Relaxed structures: Ir3Co4Pt

In Ir3Co4Pt, every Pt atom was replaced by Ni or Rh. Each began in the structure of Ir3Co4Pt, and the atoms and the lattice relaxed within its symmetry.

Ir3Co4Pt (P4mm), spin-polarized, relaxed in optPBE-vdW (VASP):
{"group": "P4mm", "cell": {"a": 2.691, "c": 14.418}, "sites": [["Co", "1a", 0, 0, 0.2448], ["Co", "1b", 0.5, 0.5, 0.1361], ["Co", "1b", 0.5, 0.5, 0.356], ["Co", "1b", 0.5, 0.5, 0.8864], ["Ir", "1a", 0, 0, 0.0109], ["Ir", "1a", 0, 0, 0.4781], ["Ir", "1a", 0, 0, 0.7659], ["Pt", "1b", 0.5, 0.5, 0.6219]]}

Ir3Co4Pt (P4mm), spin-polarized, relaxed in LDA (GPAW):
{"group": "P4mm", "cell": {"a": 2.621, "c": 14.08}, "sites": [["Co", "1a", 0, 0, 0.245], ["Co", "1b", 0.5, 0.5, 0.1356], ["Co", "1b", 0.5, 0.5, 0.3561], ["Co", "1b", 0.5, 0.5, 0.8867], ["Ir", "1a", 0, 0, 0.0117], ["Ir", "1a", 0, 0, 0.4777], ["Ir", "1a", 0, 0, 0.7657], ["Pt", "1b", 0.5, 0.5, 0.6215]]}

Ir3Co4Pt (P4mm), spin-polarized, relaxed in r2SCAN (VASP) (doubtful):
{"group": "P4mm", "cell": {"a": 2.736, "c": 13.761}, "sites": [["Co", "1a", 0, 0, 0.2448], ["Co", "1b", 0.5, 0.5, 0.1412], ["Co", "1b", 0.5, 0.5, 0.3511], ["Co", "1b", 0.5, 0.5, 0.8882], ["Ir", "1a", 0, 0, 0.0163], ["Ir", "1a", 0, 0, 0.4742], ["Ir", "1a", 0, 0, 0.7647], ["Pt", "1b", 0.5, 0.5, 0.6195]]}

Ir3Co4Ni (P4mm), spin-polarized, relaxed in optPBE-vdW (VASP):
{"group": "P4mm", "cell": {"a": 2.65, "c": 14.158}, "sites": [["Co", "1a", 0, 0, 0.2494], ["Co", "1b", 0.5, 0.5, 0.1358], ["Co", "1b", 0.5, 0.5, 0.3644], ["Co", "1b", 0.5, 0.5, 0.8779], ["Ir", "1a", 0, 0, 0.0061], ["Ir", "1a", 0, 0, 0.4921], ["Ir", "1a", 0, 0, 0.7524], ["Ni", "1b", 0.5, 0.5, 0.6219]]}

Ir3Co4Ni (P4mm), spin-polarized, relaxed in r2SCAN (VASP) (doubtful):
{"group": "P4mm", "cell": {"a": 2.697, "c": 13.59}, "sites": [["Co", "1a", 0, 0, 0.2497], ["Co", "1b", 0.5, 0.5, 0.1415], ["Co", "1b", 0.5, 0.5, 0.3592], ["Co", "1b", 0.5, 0.5, 0.88], ["Ir", "1a", 0, 0, 0.0117], ["Ir", "1a", 0, 0, 0.4874], ["Ir", "1a", 0, 0, 0.7515], ["Ni", "1b", 0.5, 0.5, 0.6192]]}

Ir3Co4Rh (P4mm), spin-polarized, relaxed in optPBE-vdW (VASP):
{"group": "P4mm", "cell": {"a": 2.677, "c": 14.325}, "sites": [["Co", "1a", 0, 0, 0.2468], ["Co", "1b", 0.5, 0.5, 0.1361], ["Co", "1b", 0.5, 0.5, 0.3583], ["Co", "1b", 0.5, 0.5, 0.8839], ["Ir", "1a", 0, 0, 0.0094], ["Ir", "1a", 0, 0, 0.4843], ["Ir", "1a", 0, 0, 0.7596], ["Rh", "1b", 0.5, 0.5, 0.6216]]}

Ir3Co4Rh (P4mm), spin-polarized, relaxed in LDA (GPAW):
{"group": "P4mm", "cell": {"a": 2.609, "c": 13.991}, "sites": [["Co", "1a", 0, 0, 0.2467], ["Co", "1b", 0.5, 0.5, 0.1355], ["Co", "1b", 0.5, 0.5, 0.3584], ["Co", "1b", 0.5, 0.5, 0.8846], ["Ir", "1a", 0, 0, 0.0102], ["Ir", "1a", 0, 0, 0.4832], ["Ir", "1a", 0, 0, 0.7602], ["Rh", "1b", 0.5, 0.5, 0.6212]]}

Ir3Co4Ni (P4mm), held on the lattice of Ir3Co4Pt, spin-polarized, relaxed in PBEsol (VASP) (doubtful):
{"group": "P4mm", "cell": {"a": 2.648, "c": 14.157}, "sites": [["Co", "1a", 0, 0, 0.2493], ["Co", "1b", 0.5, 0.5, 0.1345], ["Co", "1b", 0.5, 0.5, 0.3659], ["Co", "1b", 0.5, 0.5, 0.8774], ["Ir", "1a", 0, 0, 0.0054], ["Ir", "1a", 0, 0, 0.4926], ["Ir", "1a", 0, 0, 0.7525], ["Ni", "1b", 0.5, 0.5, 0.6223]]}

Ir3Co4Ni (P4mm), held on the lattice of Ir3Co4Pt, spin-polarized, relaxed in optPBE-vdW (VASP):
{"group": "P4mm", "cell": {"a": 2.691, "c": 14.418}, "sites": [["Co", "1a", 0, 0, 0.2492], ["Co", "1b", 0.5, 0.5, 0.1346], ["Co", "1b", 0.5, 0.5, 0.3658], ["Co", "1b", 0.5, 0.5, 0.8773], ["Ir", "1a", 0, 0, 0.0051], ["Ir", "1a", 0, 0, 0.4929], ["Ir", "1a", 0, 0, 0.7526], ["Ni", "1b", 0.5, 0.5, 0.6225]]}

Ir3Co4Ni (P4mm), held on the lattice of Ir3Co4Pt, spin-polarized, relaxed in r2SCAN (VASP) (doubtful):
{"group": "P4mm", "cell": {"a": 2.736, "c": 13.759}, "sites": [["Co", "1a", 0, 0, 0.2497], ["Co", "1b", 0.5, 0.5, 0.1411], ["Co", "1b", 0.5, 0.5, 0.3595], ["Co", "1b", 0.5, 0.5, 0.88], ["Ir", "1a", 0, 0, 0.0127], ["Ir", "1a", 0, 0, 0.4862], ["Ir", "1a", 0, 0, 0.7518], ["Ni", "1b", 0.5, 0.5, 0.6189]]}
